Relaxed structures: Ag2NiSn

The amount of Cd in Ag2NiSn was varied, by putting it in place of one Ag atom (13-fold site) in cells of 32, 16 and 8 atoms. In each cell the atoms and the lattice relaxed.

Ag2NiSn (P4/nmm), relaxed in r2SCAN (VASP):
{"group": "P4/nmm", "origin": 2, "cell": {"a": 4.255, "c": 7.339}, "sites": [["Ag", "2b", 0.25, 0.75, 0.5], ["Ag", "2c", 0.25, 0.25, 0.7701], ["Ni", "2a", 0.25, 0.75, 0], ["Sn", "2c", 0.25, 0.25, 0.2056]]}

Cd substituting for Ag (13-fold site) in Ag2NiSn (P4/nmm), 6.25% Cd, relaxed in r2SCAN (VASP):
{"group": "I4mm", "cell": {"a": 8.518, "c": 14.755}, "sites": [["Ag", "2a", 0, 0, 0.011], ["Ag", "4b", 0, 0.5, 0.0109], ["Ag", "8c", 0.2485, 0.2485, 0.74], ["Ag", "8d", 0, 0.2506, 0.8754], ["Ag", "8d", 0, 0.2529, 0.3734], ["Cd", "2a", 0, 0, 0.5071], ["Ni", "8d", 0, 0.2459, 0.6235], ["Ni", "8d", 0, 0.2497, 0.127], ["Sn", "2a", 0, 0, 0.2287], ["Sn", "2a", 0, 0, 0.7306], ["Sn", "4b", 0, 0.5, 0.2264], ["Sn", "8c", 0.2462, 0.2462, 0.0228]]}

Cd substituting for Ag (13-fold site) in Ag2NiSn (P4/nmm), 6.25% Cd, relaxed in PBEsol (VASP):
{"group": "I4mm", "cell": {"a": 8.43, "c": 14.619}, "sites": [["Ag", "2a", 0, 0, 0.0104], ["Ag", "4b", 0, 0.5, 0.0106], ["Ag", "8c", 0.2485, 0.2485, 0.7404], ["Ag", "8d", 0, 0.2505, 0.8753], ["Ag", "8d", 0, 0.2532, 0.3736], ["Cd", "2a", 0, 0, 0.5063], ["Ni", "8d", 0, 0.2459, 0.6234], ["Ni", "8d", 0, 0.2494, 0.127], ["Sn", "2a", 0, 0, 0.2309], ["Sn", "2a", 0, 0, 0.7322], ["Sn", "4b", 0, 0.5, 0.2279], ["Sn", "8c", 0.2459, 0.2459, 0.0211]]}

Cd substituting for Ag (13-fold site) in Ag2NiSn (P4/nmm), 12.5% Cd, relaxed in r2SCAN (VASP):
{"group": "I4mm", "cell": {"a": 5.994, "c": 15.018}, "sites": [["Ag", "2a", 0, 0, 0.3635], ["Ag", "4b", 0, 0.5, 0.135], ["Ag", "8c", 0.249, 0.249, 0.5011], ["Cd", "2a", 0, 0, 0.8669], ["Ni", "8c", 0.2458, 0.2458, 0.7496], ["Sn", "2a", 0, 0, 0.1501], ["Sn", "2a", 0, 0, 0.6441], ["Sn", "4b", 0, 0.5, 0.3513]]}

Cd substituting for Ag (13-fold site) in Ag2NiSn (P4/nmm), 12.5% Cd, relaxed in PBEsol (VASP):
{"group": "I4mm", "cell": {"a": 5.928, "c": 14.906}, "sites": [["Ag", "2a", 0, 0, 0.3643], ["Ag", "4b", 0, 0.5, 0.1346], ["Ag", "8c", 0.2487, 0.2487, 0.501], ["Cd", "2a", 0, 0, 0.8673], ["Ni", "8c", 0.2467, 0.2467, 0.7496], ["Sn", "2a", 0, 0, 0.1476], ["Sn", "2a", 0, 0, 0.6431], ["Sn", "4b", 0, 0.5, 0.353]]}

Cd substituting for Ag (13-fold site) in Ag2NiSn (P4/nmm), 25% Cd, relaxed in r2SCAN (VASP):
8
Lattice="4.3219 0 0.0004 0 4.3219 0 -0.0007 0 7.3092" pbc="T T T"
Ni 3.241 1.08 0.011
Ni 1.08 3.241 0.011
Sn 1.08 1.08 1.517
Ag 3.241 3.241 1.677
Ag 3.241 1.08 3.621
Ag 1.08 3.241 3.621
Cd 1.08 1.08 5.624
Sn 3.241 3.241 5.845

Cd substituting for Ag (13-fold site) in Ag2NiSn (P4/nmm), 25% Cd, relaxed in PBEsol (VASP):
8
Lattice="4.283 0 0.0004 0 4.283 0 -0.0006 0 7.2338" pbc="T T T"
Ni 3.212 1.071 0.012
Ni 1.071 3.212 0.012
Sn 1.071 1.071 1.524
Ag 3.212 3.212 1.666
Ag 3.212 1.071 3.585
Ag 1.07 3.212 3.585
Cd 1.07 1.071 5.557
Sn 3.212 3.212 5.762
